Relaxed structures: SnO2

In SnO2, a fraction x of the Sn atoms was replaced by Si. Every composition used one cell of 12 atoms with 4 of these sites, and the atoms and the lattice relaxed.

SnO2 (I-4), relaxed in vdW-DF2 (VASP):
{"group": "I-4", "cell": {"a": 10.188, "c": 5.81}, "sites": [["O", "8g", 0.0012, 0.8038, 0.3495], ["O", "8g", 0.1883, 0.692, 0.7558], ["Sn", "8g", 0.1757, 0.1765, 0.4971]]}

Sn3SiO8 (C2), relaxed in PBEsol (our DFT code):
{"group": "C2", "cell": {"a": 5.391, "b": 13.365, "c": 7.561, "beta": 110.66}, "sites": [["O", "2b", 0, 0.0717, 0.5], ["O", "2b", 0, 0.4501, 0.5], ["O", "4c", 0.0484, 0.8955, 0.8004], ["O", "4c", 0.1721, 0.2384, 0.9022], ["O", "4c", 0.2142, 0.1051, 0.1645], ["Si", "2a", 0, 0.1727, 0], ["Sn", "2a", 0, 0.8142, 0], ["Sn", "4c", 0.1651, 0.0067, 0.3397]]}

Sn3SiO8 (C2), relaxed in vdW-DF2 (VASP):
{"group": "C2", "cell": {"a": 5.437, "b": 13.539, "c": 7.724, "beta": 110.41}, "sites": [["O", "2b", 0, 0.0758, 0.5], ["O", "2b", 0, 0.4474, 0.5], ["O", "4c", 0.0579, 0.8959, 0.8018], ["O", "4c", 0.1676, 0.2375, 0.8991], ["O", "4c", 0.2173, 0.1046, 0.1603], ["Si", "2a", 0, 0.1721, 0], ["Sn", "2a", 0, 0.814, 0], ["Sn", "4c", 0.1643, 0.0073, 0.3389]]}

Sn3SiO8 (C2), relaxed in r2SCAN (our DFT code):
{"group": "C2", "cell": {"a": 5.405, "b": 13.387, "c": 7.586, "beta": 110.55}, "sites": [["O", "2b", 0, 0.0694, 0.5], ["O", "2b", 0, 0.4535, 0.5], ["O", "4c", 0.0411, 0.8953, 0.8005], ["O", "4c", 0.1742, 0.2384, 0.9064], ["O", "4c", 0.2084, 0.105, 0.1641], ["Si", "2a", 0, 0.1726, 0], ["Sn", "2a", 0, 0.8137, 0], ["Sn", "4c", 0.1651, 0.0068, 0.3395]]}

SnSiO4 (P1), relaxed in PBEsol (our DFT code):
12
Lattice="-4.7628 4.5792 2.6783 4.7595 -4.5454 2.6131 4.7659 4.5484 -2.619" pbc="T T T"
Si 1.531 1.627 -0.02
O 0.006 1.751 0.549
O -0.002 7.049 0.751
O 2.562 1.761 1.228
O 6.991 1.741 1.267
O 6.503 -1.764 1.466
O 2.993 -1.745 1.512
O -2.973 4.754 1.954
O 2.969 4.769 1.954
Si 3.232 -2.916 2.617
Sn -3 2.955 2.699
Sn 2.996 2.961 2.677

SnSi3O8 (P1), relaxed in PBEsol (our DFT code):
12
Lattice="-4.4129 4.4274 2.4478 4.4624 -4.4735 2.6146 4.6313 4.6929 -2.5278" pbc="T T T"
Sn 1.642 1.644 -0.012
Si 1.74 7.456 -0.034
Si 7.439 1.753 0.086
O 0.196 7.388 0.483
O -0.18 1.915 0.577
O 6.426 -1.564 1.188
O 2.441 -2.003 1.339
O 6.421 1.946 1.342
O 2.987 2.047 1.306
O -2.512 4.231 1.899
O 2.964 4.646 1.993
Si 3.152 3.115 2.512

SiO2 (I-4), relaxed in PBEsol (our DFT code):
{"group": "I-4", "cell": {"a": 8.78, "c": 5.035}, "sites": [["O", "8g", 0.0002, 0.7967, 0.9144], ["O", "8g", 0.2153, 0.7165, 0.252], ["Si", "8g", 0.1759, 0.176, 0.999]]}

SiO2 (I-4), relaxed in vdW-DF2 (VASP):
{"group": "I-4", "cell": {"a": 8.817, "c": 5.035}, "sites": [["O", "8g", 0.0003, 0.7981, 0.906], ["O", "8g", 0.2119, 0.7134, 0.2526], ["Si", "8g", 0.1759, 0.176, 0.9987]]}
